Relaxed structures: ZrSiO4

Films of ZrSiO4 with (110) faces were cut to different thicknesses. Each has the bulk's composition, and bare surfaces. The in-plane lattice was held at the bulk's, and all atoms relaxed.

ZrSiO4 (I41/amd), relaxed in LDA (GPAW):
{"group": "I4_1/amd", "origin": 2, "cell": {"a": 6.551, "c": 5.949}, "sites": [["O", "16h", 0, 0.0645, 0.6927], ["Si", "4a", 0, 0.25, 0.875], ["Zr", "4b", 0, 0.25, 0.375]]}

The (110) surface of ZrSiO4 (I41/amd), 4.6 Å film, relaxed in LDA (GPAW):
12
Lattice="5.505 0.0047 0 -2.2949 5.0039 0 0 0 17.0403" pbc="T T F"
O 1.234 0.765 6.429
O 1.976 4.243 6.429
Si 0 0 7.192
Zr 1.605 2.504 7.462
O -0.271 1.379 8.134
O 3.481 3.629 8.134
O 2.481 1.382 8.907
O 0.729 3.627 8.907
Zr -1.147 2.502 9.578
Si 2.753 0.002 9.848
O 3.987 0.768 10.611
O -0.776 4.241 10.611

The (110) surface of ZrSiO4 (I41/amd), 7.0 Å film, relaxed in LDA (GPAW):
18
Lattice="5.505 0.0047 0 -2.2949 5.0039 0 0 0 19.3634" pbc="T T F"
O 1.224 0.779 6.441
O 1.986 4.229 6.441
Si 0 0 7.226
Zr 1.605 2.504 7.458
O -0.272 1.352 8.181
O 3.482 3.656 8.181
O 2.599 1.386 8.837
O 0.612 3.622 8.837
Si 2.753 0.002 9.682
Zr -1.147 2.502 9.682
O 4.074 0.441 10.527
O -0.864 4.568 10.527
O 0.263 2.187 11.182
O 2.947 2.822 11.182
Zr 0 0 11.905
Si 1.605 2.504 12.137
O 1.408 1.067 12.922
O 1.802 3.941 12.922

The (110) surface of ZrSiO4 (I41/amd), 9.3 Å film, relaxed in LDA (GPAW):
24
Lattice="5.505 0.0047 0 -2.2949 5.0039 0 0 0 21.6865" pbc="T T F"
O 1.227 0.779 6.446
O 1.983 4.229 6.446
Si 0 0 7.226
Zr 1.605 2.504 7.464
O -0.279 1.354 8.176
O 3.489 3.654 8.176
O 2.598 1.391 8.85
O 0.612 3.618 8.85
Si 2.753 0.002 9.703
Zr -1.147 2.502 9.674
O 4.051 0.454 10.563
O -0.841 4.555 10.563
O 0.306 2.053 11.124
O 2.904 2.956 11.124
Zr 0 0 12.012
Si 1.605 2.504 11.984
O 1.76 1.116 12.836
O 1.45 3.892 12.836
O 4.636 1.152 13.511
O -1.426 3.856 13.511
Zr 2.753 0.002 14.222
Si -1.147 2.502 14.461
O 3.131 1.728 15.24
O 0.08 3.281 15.24
